Crystal record: Ga4SnSb2S (Fmm2)

This crystal was built from Ga4SnSb2Te (I-42m) by rearranging the Sn and Te atoms into a pattern of space group Fmm2, then replacing Te by S.

PBEsol: plane-wave DFT (our DFT code), gave the structure
PBE0: hybrid DFT (our DFT code), relaxed for itself
MACE-MPA-0+D3(BJ): machine-learned potential, relaxed for itself

Computing times, on virtual CPUs of a shared AMD EPYC server
Method | k-points | One run
PBEsol (our DFT code) | 3×3×3 | 87 s on 2 CPUs
r2SCAN (our DFT code) | 3×3×3 | 58 s on 2 CPUs
PBE0 (our DFT code) | 2×2×2 | 90 s on 4 CPUs
HSE06 (our DFT code) | 2×2×2 | 72 s on 4 CPUs
MACE-MPA-0+D3(BJ) | n/a | under 1 s on 1 CPU
One run is the wall time to compute the 24-atom cell from scratch, at fixed geometry with those k-points, plus any analysis of its bands, orbitals and charges, which differs between methods. Semilocal runs correct the energies, forces and stresses of PBE0 (our DFT code) and HSE06 (our DFT code) for a coarse k-mesh, and a single run's time leaves them out.

Spin-orbit coupling is left out of the properties listed below, though the crystal holds Sb. The formation energy's elemental references include the S8 molecule. PBE0 is a global hybrid on PBE. PBE0 typically makes a semiconductor's gap 0.5 eV too wide.

Orthorhombic, Fmm2 (No. 42), with a = 8.458 Å, b = 25.301 Å, c = 11.967 Å
Ga 16e (0.245, 0.1672, 0.4442), 8d (0.250, 0, 0.4420), 8c (0, 0.2357, 0.2073), 8c (0, 0.0800, 0.1992), 8c (0, 0.4107, 0.2111)
Sn 8c (0, 0.3231, 0.3229), 4a (0, 0, 0.8158)
S 4a (0, 0, 0.3260), 8c (0, 0.1569, 0.3256)
Sb 8b (1/4, 1/4, 0.0785), 16e (0.262, 0.0834, 0.0749)

At 0 K, PBEsol finds no imaginary vibration at the zone centre.

Band gap (eV): PBEsol gives 0.00, PBE0 gives 0.61
Formation energy (eV/atom): PBEsol gives −0.128, MACE-MPA-0+D3(BJ) gives −0.149
Volume per atom (Å³): PBEsol gives 26.68, PBE0 gives 27.09, MACE-MPA-0+D3(BJ) gives 26.74
Bulk modulus (GPa): PBEsol gives 48, MACE-MPA-0+D3(BJ) gives 50
Shear modulus (GPa): PBEsol gives 26, MACE-MPA-0+D3(BJ) gives 18

It has no band gap in PBEsol. Local-orbital PBEsol in the program CP2K has no result, as it failed a test of convergence. TM in the program VASP has no result, as its relaxation didn't settle in 14 steps.